Crystal record: Sc2InO (R-3m)

Sc2InO was derived from Sc2InN (R-3m) by replacing N by O.

How was it computed?
The geometry is from r2SCAN (our DFT code, 500 eV cutoff) under symmetry constraints. Values from the hybrid HSE06 (our DFT code) follow a separate relaxation.

Computing times, on virtual CPUs of a shared AMD EPYC server
Method | k-points | One run
r2SCAN (our DFT code) | 14×14×14 | 58 s on 1 CPU
TM (VASP) | 14×14×14 | not given
r2SCAN+D3(BJ)-ATM (our DFT code) | 14×14×14 | 31 s on 1 CPU
HSE06 (our DFT code) | 11×11×11 | 34 s on 8 CPUs
HISS (our DFT code) | 11×11×11 | 34 s on 8 CPUs
One run is the wall time to compute the 4-atom cell from scratch, at fixed geometry with those k-points, plus any analysis of its bands, orbitals and charges, which differs between methods.

The plasma energy is the unscreened one, from the bands' slopes on the Fermi surface, which was sampled on a fine grid of its own, and not on the k-mesh. It is not the plasmon's energy, which is shifted by transitions between bands. Among metals that have been measured, Drude fits to optical data mostly come within 10% of such values for simple and noble metals. They are up to about 40% lower for transition metals and their compounds, and lower still for strongly correlated ones. The mean over directions is a root mean square, and can be far from the value in any one direction: here the values in the basal plane and along c differ by a factor of up to 2.3. The resistivity is only the part that phonons cause in a perfect, ordered crystal, by the Boltzmann equation with harmonic phonons and no thermal expansion. In tests, half of 74 compounds measured 1.1 to 2 times r2SCAN's value, or 1.2 to 2.1 times PBEsol's, in part from their defects. A quarter measured more, carbides often several times as much, and a few about a third less than was computed. Oxides are less sure: in IrO₂, both functionals give only about a quarter of a clean crystal's value. The mean over directions is the inverse of the mean conductivity, and is near a polycrystal's value. HSE06 tends to make a metal's bands too wide and its moments too large, so a GGA is often nearer to measurement.

Where are the atoms?
The crystal is trigonal, R-3m (No. 166, hexagonal axes), with a = 3.276 Å, c = 21.640 Å. Its sites are O 3b (0, 0, 1/2); Sc 6c (0, 0, 0.2214); In 3a (0, 0, 0).

What is known of its stability?
At 0 K, r2SCAN finds no imaginary vibration in a supercell of 500 atoms.

What does the calculation predict?
Formation energy (eV/atom): r2SCAN gives −1.836, HSE06 gives −1.736
Volume per atom (Å³): r2SCAN gives 16.76, HSE06 gives 16.71
Resistivity from phonons at 300 K (mean over directions), in μΩ cm: r2SCAN gives 17.1
Drude plasma energy (mean over directions), in eV: r2SCAN gives 3.97

It has no band gap in r2SCAN, and the states at the Fermi level are mainly Sc d. It has none in HSE06 or HISS either.